Relaxed structures: TiNbCN

One point defect at a time was put into TiNbCN: N vacancy; Nb-on-Ti antisite; Nb vacancy. The perfect cell has 28 atoms. Its lattice was held, and the atoms relaxed.

A neutral N vacancy in TiNbCN (R3m), 28-atom cell, relaxed in r2SCAN:
{"group": "R3", "cell": {"a": 8.152, "c": 15.224}, "sites": [["C", "3a", 0, 0, 0.3242], ["C", "9b", 0.0479, 0.2379, 0.9906], ["C", "9b", 0.1426, 0.7127, 0.3259], ["N", "9b", 0.0484, 0.2395, 0.4851], ["N", "9b", 0.1436, 0.7167, 0.8183], ["Nb", "3a", 0, 0, 0.5742], ["Nb", "9b", 0.048, 0.2378, 0.2397], ["Nb", "9b", 0.1357, 0.7139, 0.5751], ["Ti", "3a", 0, 0, 0.069], ["Ti", "9b", 0.0481, 0.25, 0.7341], ["Ti", "9b", 0.142, 0.7121, 0.0693]]}

A neutral Nb-on-Ti antisite in TiNbCN (R3m), 28-atom cell, relaxed in r2SCAN:
{"group": "R3", "cell": {"a": 8.152, "c": 15.224}, "sites": [["C", "3a", 0, 0, 0.0387], ["C", "9b", 0.0488, 0.2427, 0.705], ["C", "9b", 0.1424, 0.7137, 0.0391], ["N", "3a", 0, 0, 0.5326], ["N", "9b", 0.0479, 0.238, 0.1996], ["N", "9b", 0.1402, 0.7145, 0.5341], ["Nb", "3a", 0, 0, 0.2883], ["Nb", "3a", 0, 0, 0.7795], ["Nb", "9b", 0.0476, 0.2399, 0.9561], ["Nb", "9b", 0.143, 0.7149, 0.2884], ["Ti", "9b", 0.0464, 0.2359, 0.4491], ["Ti", "9b", 0.143, 0.7125, 0.7823]]}

A neutral Nb-on-Ti antisite in TiNbCN (R3m), 28-atom cell, relaxed in PBEsol:
{"group": "R3", "cell": {"a": 8.099, "c": 15.095}, "sites": [["C", "3a", 0, 0, 0.9613], ["C", "9b", 0.047, 0.8092, 0.6275], ["C", "9b", 0.1397, 0.4243, 0.9617], ["N", "3a", 0, 0, 0.4675], ["N", "9b", 0.048, 0.8065, 0.1328], ["N", "9b", 0.1431, 0.4287, 0.4673], ["Nb", "3a", 0, 0, 0.219], ["Nb", "3a", 0, 0, 0.7122], ["Nb", "9b", 0.0484, 0.8097, 0.3787], ["Nb", "9b", 0.1416, 0.4269, 0.7112], ["Ti", "9b", 0.0461, 0.8099, 0.8839], ["Ti", "9b", 0.1436, 0.4306, 0.217]]}

A neutral Nb vacancy in TiNbCN (R3m), 28-atom cell, relaxed in r2SCAN:
{"group": "R3", "cell": {"a": 8.152, "c": 15.224}, "sites": [["C", "3a", 0, 0, 0.324], ["C", "9b", 0.0479, 0.2374, 0.9905], ["C", "9b", 0.1397, 0.7159, 0.3238], ["N", "3a", 0, 0, 0.8184], ["N", "9b", 0.0503, 0.2484, 0.4837], ["N", "9b", 0.1415, 0.7123, 0.8189], ["Nb", "9b", 0.0541, 0.2469, 0.242], ["Nb", "9b", 0.1369, 0.7202, 0.572], ["Ti", "3a", 0, 0, 0.0676], ["Ti", "9b", 0.0492, 0.231, 0.7322], ["Ti", "9b", 0.1555, 0.7221, 0.0755]]}
